Crystal record: CaZnAl (P4/nmm)

This crystal was built from CaZnSn (P4/nmm) by replacing Sn by Al.

Structure relaxed by r2SCAN in our DFT code. Relaxed separately: PBEsol (our DFT code).

Computing times, on virtual CPUs of a shared AMD EPYC server
Method | k-points | One run
r2SCAN (our DFT code) | 8×8×5 | 26 s on 1 CPU
PBEsol (our DFT code) | 8×8×5 | 18 s on 1 CPU
MS2 (GPAW) | 8×8×5 | not given
SCAN+rVV10 (VASP) | 8×8×5 | not given
HSE06 (our DFT code) | 7×7×4 | 65 s on 2 CPUs
HSEsol (our DFT code) | 7×7×4 | 62 s on 2 CPUs
One run is the wall time to compute the 6-atom cell from scratch, at fixed geometry with those k-points, plus any analysis of its bands, orbitals and charges, which differs between methods.

In a related crystal, the Drude plasma energy (mean over directions) still moved with a finer grid through the Fermi surface. The plasma energy is the unscreened one, from the bands' slopes on the Fermi surface, which was sampled on a fine grid of its own, and not on the k-mesh. It is not the plasmon's energy, which is shifted by transitions between bands. Among metals that have been measured, Drude fits to optical data mostly come within 10% of such values for simple and noble metals. They are up to about 40% lower for transition metals and their compounds, and lower still for strongly correlated ones. The mean over directions is a root mean square, and can be far from the value in any one direction: here the values in the basal plane and along c differ by a factor of up to 2.2. The resistivity is only the part that phonons cause in a perfect, ordered crystal, by the Boltzmann equation with harmonic phonons and no thermal expansion. In tests, half of 74 compounds measured 1.1 to 2 times r2SCAN's value, or 1.2 to 2.1 times PBEsol's, in part from their defects. A quarter measured more, carbides often several times as much, and a few about a third less than was computed. The mean over directions is the inverse of the mean conductivity, and is near a polycrystal's value.

The crystal is tetragonal, P4/nmm (No. 129, origin choice 1), with a = 4.384 Å, c = 7.067 Å. Its sites are Ca 2c (1/2, 0, 0.322); Zn 2a (0, 0, 0); Al 2c (0, 1/2, 0.204).

Property | r2SCAN | PBEsol
Formation energy (eV/atom) | −0.280 | −0.248
Volume per atom (Å³) | 22.64 | 22.04
Resistivity from phonons at 300 K (mean over directions), in μΩ cm | 22.1 | 22.6
Drude plasma energy (mean over directions), in eV | 4.79 | 4.78

It has no band gap in r2SCAN. It has none in HSE06 or HSEsol either.

At 0 K, r2SCAN finds no imaginary vibration in a supercell of 108 atoms.